Relaxed structures: La2Ir2Cu

One point defect at a time was put into La2Ir2Cu: Cu vacancy; Cu-on-Ir antisite. The perfect cell has 30 atoms. Its lattice was held, and the atoms relaxed.

La2Ir2Cu (C2/m), relaxed in r2SCAN:
{"group": "C2/m", "cell": {"a": 9.555, "b": 5.817, "c": 4.312, "beta": 116.83}, "sites": [["Cu", "2c", 0, 0, 0.5], ["Ir", "4g", 0, 0.2486, 0], ["La", "4i", 0.1964, 0.5, 0.6962]]}

La2Ir2Cu (started in C2/m), relaxed in PBEsol (doubtful: it relaxed to a cell whose proportions differ from the given one's by over 8%):
{"group": "Immm", "cell": {"a": 4.282, "b": 5.72, "c": 8.451}, "sites": [["Cu", "2b", 0, 0.5, 0.5], ["Ir", "4g", 0, 0.2521, 0], ["La", "4i", 0, 0, 0.3018]]}

A neutral Cu vacancy in La2Ir2Cu (C2/m), 30-atom cell, relaxed in r2SCAN:
{"group": "C2/m", "cell": {"a": 9.555, "b": 17.452, "c": 8.624, "beta": 116.83}, "sites": [["Cu", "2c", 0, 0, 0.5], ["Cu", "4g", 0, 0.3344, 0], ["Cu", "4h", 0, 0.3339, 0.5], ["Ir", "8j", 0.0004, 0.0854, 0.74], ["Ir", "8j", 0.0019, 0.4172, 0.7507], ["Ir", "8j", 0.0029, 0.2519, 0.7527], ["La", "4i", 0.1986, 0.5, 0.0985], ["La", "4i", 0.1994, 0.5, 0.6006], ["La", "8j", 0.195, 0.166, 0.0967], ["La", "8j", 0.1967, 0.1664, 0.5989]]}

A neutral Cu vacancy in La2Ir2Cu (C2/m), 30-atom cell, relaxed in PBEsol (doubtful: it relaxed to a cell whose proportions differ from the given one's by over 8%):
{"group": "C2/m", "cell": {"a": 9.474, "b": 17.161, "c": 8.564, "beta": 116.87}, "sites": [["Cu", "2a", 0, 0, 0], ["Cu", "4g", 0, 0.334, 0], ["Cu", "4h", 0, 0.3347, 0.5], ["Ir", "8j", 0.0002, 0.4181, 0.2498], ["Ir", "8j", 0.0003, 0.0852, 0.2432], ["Ir", "8j", 0.0026, 0.2511, 0.2527], ["La", "4i", 0.1999, 0.5, 0.5987], ["La", "4i", 0.2005, 0.5, 0.1016], ["La", "8j", 0.196, 0.1663, 0.5977], ["La", "8j", 0.1968, 0.1661, 0.0986]]}

A neutral Cu-on-Ir antisite in La2Ir2Cu (C2/m), 30-atom cell, relaxed in r2SCAN:
30
Lattice="8.6244 0 0 4.3122 0 8.5261 -2.1561 -8.726 -4.2631" pbc="T T T"
La 0.07 -5.791 -2.568
La 4.244 -5.801 -2.564
Ir 0 -7.246 0
Ir 4.312 -7.244 0
Cu 2.152 -5.808 0.001
Cu 6.473 -5.808 -0.001
Ir 4.312 -4.366 0
Ir 0 -4.33 0
Ir 4.312 -1.417 0
Ir 0 -1.338 0
La 2.159 -2.927 1.673
La 6.468 -2.852 1.652
La 4.38 -5.801 2.564
La 8.555 -5.791 2.568
La 4.301 -0.018 2.594
La 8.634 -0.028 2.665
Cu 4.287 -8.665 4.275
Cu 8.65 -8.665 4.252
Cu 2.156 -7.289 4.263
Ir 6.468 -7.296 4.263
Ir 2.156 -4.554 4.263
Ir 6.468 -4.331 4.263
Cu 4.294 -2.959 4.256
Cu 8.643 -2.959 4.27
Ir 2.156 -1.554 4.263
Ir 6.468 -1.498 4.263
La 4.303 -0.028 5.861
La 8.636 -0.018 5.932
La 6.468 -2.852 6.874
La 10.778 -2.927 6.853

A neutral Cu-on-Ir antisite in La2Ir2Cu (C2/m), 30-atom cell, relaxed in PBEsol (doubtful: it relaxed to a cell whose proportions differ from the given one's by over 8%):
30
Lattice="8.5641 0 0 4.2821 0 8.4509 -2.141 -8.5805 -4.2254" pbc="T T T"
La 0.059 -5.698 -2.535
La 4.225 -5.709 -2.534
Ir 0 -7.153 0
Ir 4.282 -7.145 0
Cu 2.135 -5.71 0.006
Cu 6.429 -5.71 -0.006
Ir 4.282 -4.275 0
Ir 0 -4.232 0
Ir 4.282 -1.416 0
Ir 0 -1.35 0
La 2.147 -2.877 1.673
La 6.42 -2.813 1.659
La 4.339 -5.709 2.534
La 8.506 -5.698 2.535
La 4.272 -0.013 2.557
La 8.571 -0.024 2.618
Cu 4.258 -8.53 4.235
Cu 8.588 -8.53 4.216
Cu 2.141 -7.154 4.225
Ir 6.423 -7.158 4.225
Ir 2.141 -4.469 4.225
Ir 6.423 -4.283 4.225
Cu 4.269 -2.903 4.222
Cu 8.577 -2.903 4.229
Ir 2.141 -1.497 4.225
Ir 6.423 -1.443 4.225
La 4.275 -0.024 5.832
La 8.574 -0.013 5.894
La 10.699 -2.877 6.778
La 6.427 -2.813 6.792
